Relaxed structures: MgTiN2

The amount of V in MgTiN2 was varied, by putting it in place of one Ti atom in cells of 32 and 16 atoms. In each cell the atoms and the lattice relaxed.

V substituting for Ti in MgTiN2 (Pnma), 12.5% V, spin-polarized, relaxed in r2SCAN (VASP):
32
Lattice="-6.0534 4.2574 0.0023 6.0534 4.2574 -0.0023 0.0026 4.2574 -7.066" pbc="T T T"
N 0.429 5.322 -6.277
N 0.429 9.579 -6.277
Ti 0.491 7.45 -6.157
Mg -3.53 9.584 -6.201
Mg 2.523 9.574 -6.203
Ti 0.46 11.708 -6.161
N -3.613 7.45 -6.086
N 2.465 7.45 -6.033
N -0.628 3.193 -4.526
Ti -2.549 7.45 -4.451
N -0.575 7.45 -4.53
Mg -0.519 5.318 -4.39
V 3.483 7.45 -4.385
Mg -0.519 9.583 -4.39
N -2.599 5.337 -4.322
N 3.455 5.306 -4.324
N 2.631 7.45 -2.779
Mg 0.49 3.193 -2.698
N -3.456 7.45 -2.729
Mg 0.512 7.45 -2.703
N 0.591 5.324 -2.563
Ti 2.562 5.281 -2.633
Ti -3.491 5.363 -2.63
N 0.591 9.577 -2.563
N -2.448 5.322 -0.978
N 3.606 5.322 -0.981
Ti -0.464 1.069 -0.908
Ti -0.464 5.317 -0.908
Mg -2.517 3.193 -0.842
N -0.423 3.193 -0.803
Mg 3.543 3.193 -0.82
N -0.422 7.45 -0.806

V substituting for Ti in MgTiN2 (Pnma), 25% V, spin-polarized, relaxed in r2SCAN (VASP):
16
Lattice="0 -4.2415 0 -6.0447 0 -0.0056 -0.0065 0 -7.0401" pbc="T T T"
N -5.618 -3.181 -6.244
Mg -3.526 -3.181 -6.184
Ti -5.584 -1.06 -6.131
N -3.596 -1.06 -6.007
N -0.647 -1.06 -4.503
Mg -0.536 -3.181 -4.372
V -2.566 -1.06 -4.408
N -2.592 -3.181 -4.339
Ti -3.482 -3.181 -2.651
Mg -5.546 -1.06 -2.695
N -3.44 -1.06 -2.744
N -5.461 -3.181 -2.572
N -2.437 -3.181 -0.979
Ti -0.461 -3.181 -0.903
Mg -2.506 -1.06 -0.836
N -0.412 -1.06 -0.798

V substituting for Ti in MgTiN2 (Pnma), 25% V, spin-polarized, relaxed in PBE (VASP):
16
Lattice="0 -4.265 0 -6.0792 0 -0.0001 -0.0002 0 -7.0763" pbc="T T T"
N -5.649 -3.199 -6.262
Mg -3.545 -3.199 -6.218
Ti -5.616 -1.066 -6.159
N -3.614 -1.066 -6.027
N -0.668 -1.066 -4.527
N -2.609 -3.199 -4.364
Mg -0.541 -3.199 -4.391
V -2.581 -1.066 -4.429
N -3.448 -1.066 -2.761
Ti -3.496 -3.199 -2.669
Mg -5.571 -1.066 -2.701
N -5.482 -3.199 -2.577
N -2.441 -3.199 -0.986
Ti -0.458 -3.199 -0.901
Mg -2.511 -1.066 -0.84
N -0.404 -1.066 -0.801
